Relaxed structures: WMo4S10

Biaxial strain was applied to WMo4S10 in the (100) plane. Positive strain is tensile. Indices refer to the conventional cell of the ordered crystal (Cm). The atoms and the rest of the lattice relaxed, so that the only stress is the imposed one.

WMo4S10 (Cm), +1% biaxial strain in the (100) plane, relaxed in PBE+D3(BJ) (VASP):
{"group": "Cm", "cell": {"a": 14.97, "b": 3.185, "c": 11.008, "beta": 93.33}, "sites": [["Mo", "2a", 0.0999, 0.5, 0.7996], ["Mo", "2a", 0.1998, 0, 0.5999], ["Mo", "2a", 0.4001, 0, 0.1991], ["Mo", "2a", 0.4999, 0.5, 0.9995], ["S", "2a", 0.0204, 0, 0.2174], ["S", "2a", 0.0459, 0, 0.6488], ["S", "2a", 0.1203, 0.5, 0.0175], ["S", "2a", 0.1455, 0.5, 0.4488], ["S", "2a", 0.2204, 0, 0.8177], ["S", "2a", 0.2456, 0, 0.2486], ["S", "2a", 0.3204, 0.5, 0.6181], ["S", "2a", 0.346, 0.5, 0.0484], ["S", "2a", 0.4204, 0, 0.4179], ["S", "2a", 0.446, 0, 0.8486], ["W", "2a", 0.2995, 0.5, 0.4001]]}

WMo4S10 (Cm), +2% biaxial strain in the (100) plane, relaxed in PBE+D3(BJ) (VASP):
{"group": "Cm", "cell": {"a": 14.907, "b": 3.216, "c": 11.117, "beta": 92.69}, "sites": [["Mo", "2a", 0.1, 0.5, 0.7994], ["Mo", "2a", 0.1998, 0, 0.5997], ["Mo", "2a", 0.4001, 0, 0.1989], ["Mo", "2a", 0.4999, 0.5, 0.9994], ["S", "2a", 0.0205, 0, 0.2149], ["S", "2a", 0.0457, 0, 0.6514], ["S", "2a", 0.1204, 0.5, 0.015], ["S", "2a", 0.1454, 0.5, 0.4515], ["S", "2a", 0.2205, 0, 0.8153], ["S", "2a", 0.2454, 0, 0.2513], ["S", "2a", 0.3205, 0.5, 0.6156], ["S", "2a", 0.3458, 0.5, 0.051], ["S", "2a", 0.4204, 0, 0.4154], ["S", "2a", 0.4458, 0, 0.8512], ["W", "2a", 0.2996, 0.5, 0.4]]}

WMo4S10 (Cm), +3% biaxial strain in the (100) plane, relaxed in PBE+D3(BJ) (VASP):
{"group": "Cm", "cell": {"a": 14.86, "b": 3.248, "c": 11.226, "beta": 91.9}, "sites": [["Mo", "2a", 0, 0, 0.9992], ["Mo", "2a", 0.1001, 0.5, 0.7993], ["Mo", "2a", 0.1999, 0, 0.5996], ["Mo", "2a", 0.4002, 0, 0.1987], ["S", "2a", 0.0205, 0, 0.2123], ["S", "2a", 0.0457, 0, 0.6542], ["S", "2a", 0.1204, 0.5, 0.0125], ["S", "2a", 0.1454, 0.5, 0.4542], ["S", "2a", 0.2204, 0, 0.8127], ["S", "2a", 0.2454, 0, 0.2541], ["S", "2a", 0.3205, 0.5, 0.6129], ["S", "2a", 0.3457, 0.5, 0.0537], ["S", "2a", 0.4204, 0, 0.4128], ["S", "2a", 0.4458, 0, 0.854], ["W", "2a", 0.2997, 0.5, 0.3998]]}

WMo4S10 (Cm), +3% biaxial strain in the (100) plane, other dimensions held, relaxed in PBE+D3(BJ) (VASP):
{"group": "Cm", "cell": {"a": 15.059, "b": 3.248, "c": 11.227, "beta": 93.94}, "sites": [["Mo", "2a", 0.1, 0.5, 0.7995], ["Mo", "2a", 0.1998, 0, 0.5998], ["Mo", "2a", 0.4, 0, 0.1991], ["Mo", "2a", 0.4999, 0.5, 0.9995], ["S", "2a", 0.0194, 0, 0.215], ["S", "2a", 0.0469, 0, 0.6511], ["S", "2a", 0.1193, 0.5, 0.0151], ["S", "2a", 0.1466, 0.5, 0.4511], ["S", "2a", 0.2194, 0, 0.8152], ["S", "2a", 0.2465, 0, 0.2513], ["S", "2a", 0.3195, 0.5, 0.6155], ["S", "2a", 0.3469, 0.5, 0.0508], ["S", "2a", 0.4192, 0, 0.4156], ["S", "2a", 0.447, 0, 0.851], ["W", "2a", 0.2995, 0.5, 0.4002]]}
